Relaxed structures from a DFT study of Ge on Se's site in ZnSe (F-43m)

They can include metastable forms and reference structures, such as a clean host or a free molecule. Learned potentials proposed many of the starting structures, and made any amorphous part.

A periodic cell (GeSe26Zn27, charge -2), relaxed in DD-RSH-CAM:
54
Lattice="-8.4998 0 8.4998 0 8.4998 8.4998 -8.4998 8.4998 0" pbc="T T T"
Zn -5.662 2.846 2.836
Zn -8.51 5.694 2.847
Zn -11.307 8.493 2.841
Se -4.248 4.263 4.251
Se -7.076 7.069 4.261
Se -9.943 9.918 4.28
Zn -8.505 8.492 5.64
Zn -8.496 2.834 5.711
Zn -2.831 2.841 5.663
Zn -5.687 5.684 5.661
Zn -14.155 8.493 5.69
Se -7.052 4.267 7.062
Se -9.902 7.065 7.093
Se -4.242 7.087 7.072
Se -12.713 9.92 7.05
Se -7.085 9.914 7.079
Se -9.915 12.761 7.081
Zn -11.288 2.834 8.5
Zn -8.491 5.622 8.504
Zn -14.15 5.696 8.485
Zn -2.829 5.686 8.513
Zn -11.354 8.491 8.489
Zn -5.658 8.501 8.491
Zn -8.501 11.345 8.494
Zn -16.908 8.573 8.593
Zn -14.212 11.264 8.554
Se -9.936 4.269 9.941
Se -12.731 7.067 9.92
Se -7.079 7.081 9.916
Se -9.917 9.914 9.91
Se -4.245 9.913 9.922
Ge -15.585 9.963 9.912
Se -12.719 12.773 9.894
Se -7.08 12.757 9.915
Se -9.93 15.564 9.914
Zn -14.259 8.578 11.234
Zn -11.334 5.684 11.314
Zn -8.503 8.502 11.338
Zn -16.944 11.266 11.28
Zn -11.371 11.336 11.334
Zn -14.168 14.125 11.327
Se -12.754 15.565 12.742
Se -9.923 7.09 12.756
Se -12.744 9.893 12.75
Se -7.074 9.913 12.753
Se -9.911 12.727 12.752
Se -15.603 12.771 12.774
Zn -14.162 11.335 14.123
Zn -8.481 5.685 14.167
Zn -11.333 8.55 14.164
Zn -11.33 14.159 14.167
Se -9.916 9.891 15.58
Se -12.745 12.727 15.584
Se -15.585 15.566 15.567

A periodic cell (GeSe26Zn27, charge -1, net moment 1 μB), relaxed in DD-RSH-CAM:
54
Lattice="-8.4998 0 8.4998 0 8.4998 8.4998 -8.4998 8.4998 0" pbc="T T T"
Zn -5.666 2.835 2.829
Zn -8.508 5.677 2.839
Zn -2.825 5.654 2.83
Zn -11.286 8.512 2.823
Zn -5.696 8.504 2.822
Se -9.861 9.962 4.197
Se -4.239 4.229 4.253
Se -7.072 7.037 4.277
Zn -8.49 8.511 5.624
Zn -11.325 5.674 5.671
Zn -5.66 5.654 5.669
Zn -0.003 5.652 5.656
Zn -14.169 8.511 5.707
Zn -11.332 11.297 5.664
Se -7.112 4.282 7.066
Se -9.931 7.138 7.069
Se -4.245 7.07 7.081
Se -7.081 9.91 7.08
Se -12.8 9.964 7.135
Se -9.92 12.727 7.076
Zn -11.304 2.823 8.481
Zn -14.152 5.678 8.492
Zn -8.522 5.706 8.476
Zn -16.971 8.494 8.506
Zn -11.378 8.512 8.509
Zn -5.655 8.504 8.493
Zn -8.495 11.335 8.501
Zn -11.338 14.153 8.495
Zn -5.791 2.935 8.619
Se -9.919 4.273 9.89
Se -12.727 7.045 9.932
Se -7.08 7.088 9.915
Ge -15.583 9.797 9.91
Se -9.917 9.91 9.915
Se -4.237 9.915 9.916
Se -7.079 12.751 9.915
Se -9.94 15.539 9.904
Se -12.732 12.78 9.952
Zn -8.363 2.931 11.225
Zn -8.502 8.504 11.339
Zn -11.35 11.319 11.35
Zn -14.136 14.212 11.357
Se -9.915 7.069 12.748
Se -12.731 9.887 12.765
Se -7.079 9.914 12.758
Se -9.923 12.738 12.753
Se -15.535 12.784 12.77
Se -12.719 15.629 12.772
Zn -11.331 8.505 14.163
Zn -14.142 11.319 14.151
Zn -8.518 11.324 14.186
Se -15.585 15.531 15.549
Se -9.928 9.884 15.565
Se -12.738 12.737 15.578

A periodic cell (GeSe26Zn27), relaxed in DD-RSH-CAM:
54
Lattice="-8.4998 0 8.4998 0 8.4998 8.4998 -8.4998 8.4998 0" pbc="T T T"
Zn -2.769 0.026 2.79
Zn -2.823 5.629 2.841
Zn -5.644 8.438 2.896
Se -9.753 9.984 4.093
Se -4.233 4.19 4.257
Se -7.075 7.011 4.285
Zn -8.466 8.523 5.616
Zn -5.695 0.03 5.72
Zn -5.642 5.629 5.67
Zn -11.328 5.686 5.666
Zn -2.828 8.467 5.663
Zn -11.336 11.262 5.667
Zn -8.517 14.124 5.653
Se -9.969 7.2 7.044
Se -7.169 4.309 7.057
Se -4.246 7.048 7.082
Se -7.069 9.911 7.076
Se -9.925 12.688 7.069
Se -12.916 9.993 7.247
Zn -8.55 5.784 8.447
Zn -0.02 8.434 8.44
Zn -11.399 8.532 8.538
Zn -5.653 8.495 8.489
Zn -8.49 11.315 8.507
Zn -11.337 14.128 8.481
Zn -5.66 14.157 8.5
Zn -5.876 3.099 8.681
Se -9.916 4.291 9.836
Se -12.728 7.025 9.938
Se -7.079 7.093 9.916
Ge -15.564 9.643 9.899
Se -9.924 9.912 9.928
Se -4.236 9.912 9.904
Se -7.081 12.736 9.915
Se -9.935 15.523 9.892
Se -12.739 12.798 9.991
Zn -8.32 3.097 11.189
Zn -8.506 8.497 11.34
Zn -5.673 11.316 11.322
Zn -8.504 14.157 11.329
Zn -5.603 5.787 11.381
Zn -11.345 11.309 11.362
Se -9.912 7.045 12.743
Se -12.723 9.873 12.777
Se -7.091 9.914 12.757
Se -9.93 12.747 12.752
Se -15.479 12.801 12.772
Se -12.691 15.7 12.796
Zn -14.118 11.306 14.172
Zn -8.536 11.313 14.165
Se -15.587 15.507 15.541
Se -9.932 9.872 15.554
Se -12.727 12.749 15.581
Zn -11.316 11.303 16.964

A periodic cell (GeSe26Zn27, charge +1, net moment 3 μB), relaxed in DD-RSH-CAM:
54
Lattice="-8.4998 0 8.4998 0 8.4998 8.4998 -8.4998 8.4998 0" pbc="T T T"
Zn -2.832 5.675 2.848
Zn -0.115 2.95 2.948
Zn -5.547 8.384 2.946
Se -4.253 4.252 4.247
Se -7.108 7.075 4.256
Se -9.926 9.885 4.264
Zn -2.83 2.866 5.664
Zn -11.331 5.667 5.666
Zn -5.651 5.678 5.663
Zn -0.015 5.675 5.665
Zn -8.494 8.505 5.698
Zn -5.666 11.331 5.69
Se -7.103 4.26 7.068
Se -9.916 7.074 7.08
Se -4.247 7.086 7.081
Se -12.732 9.89 7.068
Se -7.078 9.914 7.092
Se -9.91 12.75 7.089
Zn -5.546 2.954 8.384
Zn -0.115 8.384 8.383
Zn -8.493 5.692 8.502
Zn -2.829 5.678 8.483
Zn -11.299 8.506 8.5
Zn -5.666 8.503 8.502
Zn -8.495 11.332 8.501
Zn -2.855 11.331 8.5
Zn -5.667 14.138 8.5
Se -9.928 4.26 9.889
Se -12.737 7.071 9.887
Se -7.079 7.087 9.916
Ge -15.585 9.942 9.914
Se -9.905 9.913 9.917
Se -4.256 9.915 9.915
Se -7.078 12.737 9.915
Se -12.73 12.761 9.942
Se -9.921 15.572 9.948
Zn -5.668 5.693 11.33
Zn -8.494 8.503 11.33
Zn -2.863 8.506 11.331
Zn -11.304 11.332 11.331
Zn -5.666 11.332 11.331
Zn -8.492 14.138 11.33
Se -9.915 7.089 12.75
Se -7.081 9.914 12.742
Se -12.739 9.938 12.755
Se -15.555 12.758 12.764
Se -9.916 12.75 12.752
Se -12.744 15.574 12.753
Zn -5.666 8.505 14.134
Zn -8.494 11.333 14.141
Zn -11.331 8.5 14.165
Se -9.92 9.939 15.573
Se -12.744 12.748 15.58
Se -15.554 15.571 15.573

A periodic cell (GeSe26Zn27, charge +2), relaxed in HSE06:
54
Lattice="-8.4998 0 8.4998 0 8.4998 8.4998 -8.4998 8.4998 0" pbc="T T T"
Zn -2.777 0.024 2.757
Zn -2.931 5.581 2.765
Zn -8.438 5.753 2.774
Zn -0.403 3.054 3.146
Zn -5.39 8.113 3.205
Se -4.306 4.175 4.247
Se -7.073 6.983 4.425
Se -10 9.864 4.391
Zn -8.487 2.865 5.622
Zn -11.313 5.707 5.693
Zn -5.692 11.325 5.693
Zn -2.986 2.846 5.785
Zn -5.602 5.5 5.818
Zn -8.5 8.483 5.774
Se -9.911 12.734 7.029
Se -4.221 7.079 7.056
Se -7.066 9.917 7.097
Se -9.924 7.07 7.179
Se -12.969 9.867 7.203
Se -7.059 4.031 7.266
Zn -2.577 5.884 8.427
Zn -2.928 11.251 8.412
Zn -5.767 14.097 8.419
Zn -5.656 8.485 8.483
Ge -15.059 10.395 8.537
Zn -8.512 11.336 8.473
Zn -8.494 5.613 8.558
Zn -11.386 8.511 8.553
Se -9.667 15.816 9.84
Se -9.997 4.161 9.853
Se -12.848 7.024 9.865
Se -7.081 7.079 9.893
Se -9.924 9.924 9.896
Se -4.268 9.89 9.907
Se -7.108 12.726 9.902
Se -12.517 12.979 9.911
Zn -14.053 11.187 10.608
Zn -5.519 5.83 11.255
Zn -8.505 8.506 11.289
Zn -5.725 11.283 11.308
Zn -11.091 11.552 11.266
Se -9.965 7.012 12.602
Se -12.762 10.037 12.604
Se -15.488 12.669 12.565
Se -7.111 9.883 12.74
Se -12.651 15.631 12.742
Se -9.815 12.882 12.786
Zn -8.557 5.611 14.021
Zn -11.32 8.412 14.061
Zn -5.669 8.446 14.084
Se -10.024 9.94 15.396
Se -15.6 15.459 15.403
Se -12.763 12.75 15.532
Zn -8.368 8.654 16.637

A periodic cell (GeSe26Zn27, charge +1, net moment 3 μB), relaxed in HSE06:
54
Lattice="-8.4998 0 8.4998 0 8.4998 8.4998 -8.4998 8.4998 0" pbc="T T T"
Zn -2.836 5.679 2.843
Zn -0.106 2.942 2.939
Zn -5.552 8.393 2.942
Se -4.249 4.248 4.244
Se -7.096 7.075 4.253
Se -9.925 9.902 4.262
Zn -2.833 2.861 5.667
Zn -11.33 5.671 5.664
Zn -5.65 5.677 5.662
Zn -0.011 5.677 5.668
Zn -8.493 8.508 5.687
Zn -5.671 11.33 5.683
Se -7.091 4.259 7.071
Se -9.912 7.079 7.083
Se -4.248 7.087 7.085
Se -12.736 9.897 7.074
Se -7.081 9.912 7.087
Se -9.909 12.747 7.086
Zn -5.554 2.945 8.39
Zn -0.108 8.394 8.388
Zn -8.492 5.686 8.504
Zn -2.828 5.677 8.484
Zn -11.307 8.508 8.503
Zn -5.668 8.505 8.504
Zn -8.495 11.334 8.501
Zn -2.849 11.331 8.505
Zn -5.669 14.144 8.502
Se -9.926 4.258 9.905
Se -12.745 7.075 9.895
Se -7.08 7.082 9.917
Ge -15.581 9.937 9.912
Se -9.907 9.914 9.916
Se -4.249 9.912 9.918
Se -7.081 12.742 9.918
Se -12.734 12.757 9.93
Se -9.918 15.574 9.933
Zn -5.67 5.687 11.328
Zn -8.494 8.505 11.328
Zn -2.853 8.508 11.33
Zn -11.311 11.33 11.326
Zn -5.666 11.334 11.329
Zn -8.493 14.147 11.329
Se -9.911 7.083 12.746
Se -7.079 9.914 12.743
Se -12.74 9.931 12.756
Se -9.913 12.743 12.752
Se -15.57 12.756 12.761
Se -12.748 15.579 12.75
Zn -5.67 8.509 14.143
Zn -8.49 11.33 14.149
Zn -11.331 8.497 14.163
Se -9.923 9.93 15.575
Se -12.744 12.744 15.579
Se -15.561 15.573 15.58

A periodic cell (GeSe26Zn27, net moment 2 μB), relaxed in HSE06:
54
Lattice="-8.4998 0 8.4998 0 8.4998 8.4998 -8.4998 8.4998 0" pbc="T T T"
Zn -8.495 5.709 2.811
Zn -2.842 5.655 2.815
Zn -8.525 11.376 2.905
Se -4.254 4.228 4.24
Se -7.069 7.082 4.252
Se -9.915 9.881 4.253
Zn -2.839 2.827 5.655
Zn -11.321 5.674 5.676
Zn -5.679 5.656 5.651
Zn -0.007 5.664 5.667
Zn -2.842 8.445 5.656
Zn -8.477 8.482 5.679
Zn -5.639 11.342 5.701
Se -7.103 4.24 7.068
Se -9.898 7.076 7.098
Se -4.263 7.056 7.08
Se -12.742 9.876 7.076
Se -7.077 9.915 7.091
Se -9.925 12.732 7.075
Zn -5.617 2.874 8.428
Zn -14.172 5.709 8.511
Zn -8.494 5.657 8.517
Zn -2.83 5.668 8.494
Zn -11.33 8.476 8.525
Zn -5.66 8.501 8.497
Zn -8.501 11.337 8.501
Se -9.912 4.226 9.918
Se -12.75 7.088 9.948
Se -7.076 7.077 9.919
Ge -15.581 9.828 9.911
Se -9.918 9.915 9.919
Se -4.244 9.911 9.912
Se -12.747 12.735 9.919
Se -7.089 12.759 9.909
Se -9.907 15.603 9.872
Zn -5.659 5.675 11.334
Zn -8.505 8.499 11.33
Zn -2.829 8.482 11.307
Zn -11.312 11.342 11.347
Zn -5.676 11.333 11.314
Zn -14.136 8.602 11.391
Se -9.917 7.058 12.733
Se -7.086 9.911 12.739
Se -9.905 12.779 12.736
Se -12.741 15.574 12.75
Se -12.692 9.937 12.804
Se -15.555 12.748 12.771
Zn -8.513 11.336 14.138
Zn -5.685 8.482 14.153
Se -9.98 9.938 15.512
Se -12.75 12.776 15.601
Se -15.6 15.581 15.569
Zn -8.536 8.607 16.917
Zn -11.336 11.34 16.994

A periodic cell (GeSe26Zn27, charge +2), relaxed in DD-RSH-CAM:
54
Lattice="-8.4998 0 8.4998 0 8.4998 8.4998 -8.4998 8.4998 0" pbc="T T T"
Zn -2.931 5.582 2.748
Zn -2.779 0.022 2.759
Zn -8.432 5.766 2.768
Zn -0.378 3.014 3.117
Zn -5.405 8.118 3.204
Se -4.309 4.183 4.24
Se -7.073 6.982 4.439
Se -10.007 9.862 4.398
Zn -8.47 2.866 5.646
Zn -11.312 5.71 5.696
Zn -5.691 11.338 5.691
Zn -3 2.845 5.788
Zn -5.6 5.492 5.829
Zn -8.507 8.483 5.776
Se -9.914 12.731 7.022
Se -4.223 7.087 7.056
Se -7.065 9.924 7.09
Se -9.929 7.072 7.19
Se -12.979 9.874 7.21
Se -7.032 4.029 7.298
Zn -2.571 5.886 8.422
Zn -2.935 11.25 8.411
Zn -5.775 14.099 8.421
Zn -5.661 8.486 8.484
Ge -15.062 10.388 8.518
Zn -8.518 11.332 8.471
Zn -8.491 5.613 8.563
Zn -11.388 8.515 8.553
Se -9.991 4.15 9.844
Se -9.66 15.833 9.837
Se -12.861 7.035 9.859
Se -7.085 7.085 9.898
Se -9.931 9.931 9.904
Se -4.273 9.89 9.911
Se -7.117 12.725 9.906
Se -12.506 12.99 9.909
Zn -14 11.163 10.595
Zn -5.534 5.821 11.266
Zn -8.514 8.506 11.296
Zn -5.73 11.282 11.313
Zn -11.066 11.568 11.287
Se -9.969 7.004 12.598
Se -12.751 10.047 12.601
Se -15.488 12.667 12.551
Se -7.115 9.885 12.75
Se -12.651 15.633 12.745
Se -9.787 12.899 12.803
Zn -8.547 5.581 13.999
Zn -11.33 8.412 14.048
Zn -5.676 8.437 14.089
Se -10.039 9.946 15.384
Se -15.615 15.446 15.394
Se -12.764 12.762 15.535
Zn -8.387 8.645 16.622

A periodic cell (GeSe26Zn27, net moment 2 μB), relaxed in DD-RSH-CAM:
54
Lattice="-8.4998 0 8.4998 0 8.4998 8.4998 -8.4998 8.4998 0" pbc="T T T"
Zn -2.845 5.649 2.804
Zn -8.494 5.709 2.801
Zn -8.487 11.366 2.931
Se -4.259 4.233 4.237
Se -7.074 7.091 4.246
Se -9.907 9.881 4.257
Zn -2.847 2.828 5.647
Zn -5.697 5.655 5.647
Zn -2.857 8.435 5.645
Zn -11.319 5.674 5.677
Zn -0.015 5.655 5.657
Zn -8.484 8.48 5.686
Se -7.103 4.234 7.076
Se -9.901 7.073 7.111
Se -4.276 7.05 7.079
Se -12.742 9.879 7.074
Se -7.077 9.919 7.088
Se -9.931 12.728 7.068
Zn -5.605 2.88 8.441
Zn -11.318 2.834 8.504
Zn -14.18 5.708 8.514
Zn -8.492 5.658 8.521
Zn -2.842 5.66 8.489
Zn -11.337 8.48 8.526
Zn -5.662 8.506 8.496
Zn -8.508 11.338 8.496
Se -9.886 4.214 9.93
Se -7.074 7.086 9.922
Ge -15.603 9.812 9.874
Se -9.92 9.917 9.918
Se -4.24 9.911 9.913
Se -12.746 12.742 9.932
Se -7.088 12.75 9.906
Se -9.914 15.591 9.862
Se -12.76 7.097 9.951
Zn -5.653 5.696 11.338
Zn -8.51 8.502 11.332
Zn -2.816 8.487 11.3
Zn -11.309 11.348 11.35
Zn -5.676 11.331 11.316
Zn -14.134 8.618 11.407
Se -9.919 7.049 12.724
Se -7.083 9.908 12.741
Se -9.893 12.786 12.736
Se -12.695 9.952 12.81
Se -15.531 12.755 12.779
Se -12.725 15.585 12.753
Zn -8.512 11.332 14.141
Zn -5.686 8.48 14.153
Zn -14.129 11.356 14.222
Se -9.996 9.932 15.493
Se -12.732 12.787 15.626
Se -15.603 15.567 15.557
Zn -8.56 8.583 16.884

A periodic cell (GeSe26Zn27, charge +1, net moment 1 μB), relaxed in r2SCAN with forces of up to 0.26 eV/Å left:
54
Lattice="-8.4998 0 8.4998 0 8.4998 8.4998 -8.4998 8.4998 0" pbc="T T T"
Zn -8.491 5.683 2.825
Zn -2.855 5.67 2.827
Zn -0.314 3.143 3.129
Se -4.256 4.222 4.244
Se -7.06 7.084 4.248
Se -9.928 9.859 4.259
Zn -2.869 2.831 5.677
Zn -11.32 5.665 5.665
Zn -5.664 5.661 5.657
Zn -0.01 5.667 5.664
Zn -2.829 8.449 5.667
Zn -8.458 8.479 5.692
Zn -5.64 11.307 5.703
Se -7.083 4.233 7.094
Se -9.907 7.076 7.087
Se -4.26 7.052 7.087
Se -12.784 9.873 7.122
Se -7.082 9.909 7.093
Se -9.923 12.718 7.067
Zn -5.569 2.964 8.492
Zn -8.468 5.694 8.489
Zn -2.821 5.67 8.471
Zn -11.305 8.488 8.518
Zn -5.666 8.497 8.49
Zn -8.502 11.338 8.501
Zn -2.877 11.296 8.465
Zn -5.691 14.163 8.492
Ge -15.379 9.621 9.702
Se -9.937 4.241 9.859
Se -12.755 7.072 9.905
Se -7.08 7.086 9.921
Se -9.91 9.912 9.92
Se -4.266 9.905 9.915
Se -7.092 12.744 9.915
Se -9.926 15.571 9.907
Se -12.704 12.77 9.97
Zn -5.656 5.715 11.321
Zn -8.501 8.511 11.332
Zn -2.872 8.473 11.289
Zn -5.688 11.332 11.323
Zn -14.059 8.543 11.424
Zn -11.285 11.335 11.361
Se -9.91 7.05 12.729
Se -12.68 9.926 12.807
Se -7.087 9.91 12.753
Se -15.536 12.732 12.757
Se -9.884 12.764 12.761
Se -12.742 15.579 12.767
Zn -5.7 8.485 14.147
Zn -8.501 11.325 14.168
Se -9.966 9.912 15.532
Se -12.752 12.763 15.586
Se -15.604 15.571 15.576
Zn -8.589 8.55 16.948
